Ba4SiGe3O12 (P1)

This crystal was built from BaGeO3 (C2/m; itself made from BaPbO3 by substitution) by relaxing it anew from a structure of space group P212121, then replacing 25% of the Ge by Si in an ordered pattern.

Quantum ESPRESSO relaxed the cell in PBEsol, with PseudoDojo 0.4.1 norm-conserving PBEsol pseudopotentials, cutoffs of 80 Ry for the orbitals and 320 Ry for the density, and Gaussian smearing of 0.02 eV. That geometry also served for the hybrid r2SCAN0 (VASP).

Computing times, on virtual CPUs of a shared Intel Xeon server
Method | k-points | One run
PBEsol (Quantum ESPRESSO) | 5×4×2 | 3.1 min on 16 CPUs
r2SCAN (VASP) | 5×4×2 | not given
r2SCAN0 (VASP) | 3×2×1 | not given
One run is the wall time to compute the 20-atom cell from scratch, at fixed geometry with those k-points, plus any analysis of its bands, orbitals and charges, which differs between methods.

The crystal is triclinic (P1). Its primitive cell in POSCAR format:
Ba4SiGe3O12
1.0
4.5765 -0.0031 0.0052
-0.0039 5.6707 -0.0027
0.0146 -0.0061 12.7613
O Si Ge Ba
12 1 3 4
Direct
0.7603 0.5827 0.907
0.2656 0.8944 0.0845
0.2397 0.1086 0.5905
0.7393 0.3919 0.4132
0.7542 0.1223 0.8325
0.2565 0.3855 0.1756
0.2462 0.6135 0.6777
0.7494 0.8836 0.3217
0.287 0.7151 0.4474
0.7864 0.7888 0.5534
0.709 0.2228 0.0433
0.1903 0.2904 0.947
0.8291 0.3069 0.9242
0.3225 0.195 0.0729
0.1783 0.8093 0.5774
0.6794 0.6919 0.4238
0.2749 0.8139 0.8623
0.7763 0.6797 0.1374
0.7277 0.3209 0.6459
0.228 0.1827 0.3623

Property | PBEsol | r2SCAN0
Band gap (eV) | 3.70 | 6.58
Formation energy (eV/atom) | −2.507 | n/a
Volume per atom (Å³) | 16.56 | n/a

In PBEsol the gap is indirect; the valence edge is mainly O p; the conduction edge is mainly O s, O p and Ge s.

At 0 K, the machine-learned potential MACE-MPA-0 finds no imaginary vibration in a supercell of 80 atoms.